Trigonal In3Ga4AlSe8 from first principles

The starting structure is that of GaSe (P6_3mc), with 3/8 of the Ga replaced by In and 1/8 of the Ga replaced by Al in one ordered arrangement.

VASP relaxed the cell in PBE+D3(BJ), with PBE PAW potentials (Al, Ga_d, Se, In_d), a 450 eV cutoff, Gaussian smearing of 0.02 eV. A copy was also relaxed with the machine-learned potential PET-OMat-S+D3(BJ).

Computing times, on virtual CPUs of a shared server
Method | k-points | One run
PBE+D3(BJ) (VASP) | 8×8×1 | not given
r2SCAN+D3(BJ) (GPAW) | 8×8×1 | 22 min on 8 CPUs
r2SCANh (VASP) | 5×5×1 | not given
PET-OMat-S+D3(BJ) | n/a | under 1 s on 1 CPU
One run is the wall time to compute the 16-atom cell from scratch, at fixed geometry with those k-points, plus any analysis of its bands, orbitals and charges, which differs between methods.

Formation energy (eV/atom): PBE+D3(BJ) gives −0.522, PET-OMat-S+D3(BJ) gives −0.526
Bulk modulus (GPa): PET-OMat-S+D3(BJ) gives 30

At 0 K, PET-OMat-S+D3(BJ) finds no imaginary vibration in a supercell of 64 atoms.

The crystal is trigonal (P3m1). Its primitive cell in POSCAR format:
In3Ga4AlSe8
1.0
3.8583 0 0
-1.9292 3.3414 0
0 0 32.5074
Al Ga Se In
1 4 8 3
Direct
0 0 0.9604
0.3333 0.6667 0.2022
0.6667 0.3333 0.7182
0 0 0.0368
0.6667 0.3333 0.7936
0 0 0.6833
0.6667 0.3333 0.9266
0.6667 0.3333 0.0723
0 0 0.3254
0 0 0.167
0.3333 0.6667 0.5899
0 0 0.8287
0.3333 0.6667 0.4191
0 0 0.5472
0.3333 0.6667 0.2828
0 0 0.4616